Relaxed structures: CoPd

Films of CoPd with (10-10) faces were cut to different thicknesses. Each has the bulk's composition, and bare surfaces. Indices refer to the conventional cell of the ordered crystal (R-3m). On the cubic axes of the simpler crystal in which Co and Pd aren't told apart, (10-10) is of the type {211}. The in-plane lattice was held at the bulk's, and all atoms relaxed.

The (10-10) surface of CoPd (R-3m), 3.9 Å film, spin-polarized, relaxed in PBE (VASP):
10
Lattice="12.8886 0 0 0 2.68 0 0 0 16.0939" pbc="T T F"
Pd 4.283 1.34 6.585
Co 10.698 1.34 6.681
Pd 8.519 0 7.102
Co 2.235 0 7.493
Pd 0 1.34 8.047
Co 6.444 1.34 8.047
Co 10.654 0 8.601
Pd 4.37 0 8.992
Co 2.191 1.34 9.412
Pd 8.606 1.34 9.508

The (10-10) surface of CoPd (R-3m), 4.6 Å film, spin-polarized, relaxed in PBE (VASP):
12
Lattice="12.8886 0 0 0 2.68 0 0 0 16.8673" pbc="T T F"
Pd 4.369 1.34 6.744
Co 10.595 1.34 6.672
Pd 8.479 0 7.224
Co 2.269 0 7.47
Pd 0.033 1.34 7.648
Co 6.423 1.34 8.251
Co 10.762 0 8.616
Pd 4.263 0 9.219
Co 2.027 1.34 9.397
Pd 8.705 1.34 9.644
Pd 12.816 0 10.123
Co 6.59 0 10.195

The (10-10) surface of CoPd (R-3m), 5.4 Å film, spin-polarized, relaxed in PBE (VASP):
14
Lattice="12.8886 0 0 0 2.68 0 0 0 17.6408" pbc="T T F"
Pd 4.223 1.34 6.461
Co 10.616 1.34 6.842
Co 2.178 0 7.448
Pd 8.514 0 7.367
Pd 0.026 1.34 7.803
Co 6.423 1.34 8.164
Pd 4.296 0 8.82
Co 10.74 0 8.82
Co 2.169 1.34 9.477
Pd 8.566 1.34 9.838
Co 6.415 0 10.193
Pd 0.079 0 10.274
Co 10.865 1.34 10.799
Pd 4.37 1.34 11.179

The (10-10) surface of CoPd (R-3m), 6.2 Å film, spin-polarized, relaxed in PBE (VASP):
16
Lattice="12.8886 0 0 0 2.68 0 0 0 18.4143" pbc="T T F"
Pd 4.235 1.34 6.65
Pd 8.028 0 6.879
Co 10.232 1.34 7.265
Co 2.152 0 7.42
Pd 12.828 1.34 7.54
Co 6.249 1.34 8.233
Co 11.119 0 9.023
Pd 4.184 0 9.101
Pd 8.705 1.34 9.314
Co 1.77 1.34 9.392
Co 6.64 0 10.182
Pd 0.06 0 10.874
Co 10.736 1.34 10.994
Co 2.657 0 11.15
Pd 4.86 1.34 11.535
Pd 8.654 0 11.764
